Crystal record: K2Pd3Te4 (Fddd)

K2Pd3Te4 was derived from Rb2Pd3Se4 (Fddd) by replacing Se by Te, then replacing Rb by K.

The geometry is from PBE (VASP, 450 eV cutoff) under symmetry constraints. Values from the machine-learned potential MACE-MPA-0 follow a separate relaxation.

Computing times, on virtual CPUs of a shared server
Method | k-points | One run
PBE (VASP) | 4×4×4 | 2.8 min on 4 CPUs
MACE-MPA-0 | n/a | under 1 s on 1 CPU
One run is the wall time to compute the 18-atom cell from scratch, at fixed geometry with those k-points, plus any analysis of its bands, orbitals and charges, which differs between methods.

Spin-orbit coupling is left out of the properties listed below, though the crystal holds Te. In PBE, the conduction edge lies off the points of symmetry and was only roughly located, which at times puts the electron mass 10% or more off.

The crystal is orthorhombic (Fddd). Its primitive cell in fractional coordinates:
a, b, c = 6.867, 6.813, 14.37 Å; α, β, γ = 83.08°, 103.83°, 120.26°
Te 0.7602 0.6647 0.8734
Te 0.6368 0.1647 0.6266
Te 0.8456 0.8353 0.3734
Te 0.5278 0.1647 0.3734
Te 0.2222 0.3353 0.1266
Te 0.9044 0.6647 0.1266
Te 0.1132 0.3353 0.8734
Te 0.9898 0.8353 0.6266
K 0.4308 0 0.8616
K 0.1808 0.5 0.3616
K 0.3192 0.5 0.6384
K 0.5692 0 0.1384
Pd 0.2482 0 0.4965
Pd 0.9982 0.5 0.9965
Pd 0.5018 0.5 0.0035
Pd 0 0 0
Pd 0.75 0.5 0.5
Pd 0.7518 0 0.5035

Property | Method and value
Band gap (eV) | PBE gives 0.35
Formation energy (eV/atom) | PBE gives −0.628, MACE-MPA-0 gives −0.632
Volume per atom (Å³) | PBE gives 31.33, MACE-MPA-0 gives 30.57
Bulk modulus (GPa) | MACE-MPA-0 gives 19
Harmonic-mean electron mass (m_e) | PBE gives 0.457

In PBE the gap is indirect; the valence edge is mainly Te p and Pd d; the conduction edge is mainly Pd d and Te p.

At 0 K, MACE-MPA-0 finds a vibration that is very soft or unstable.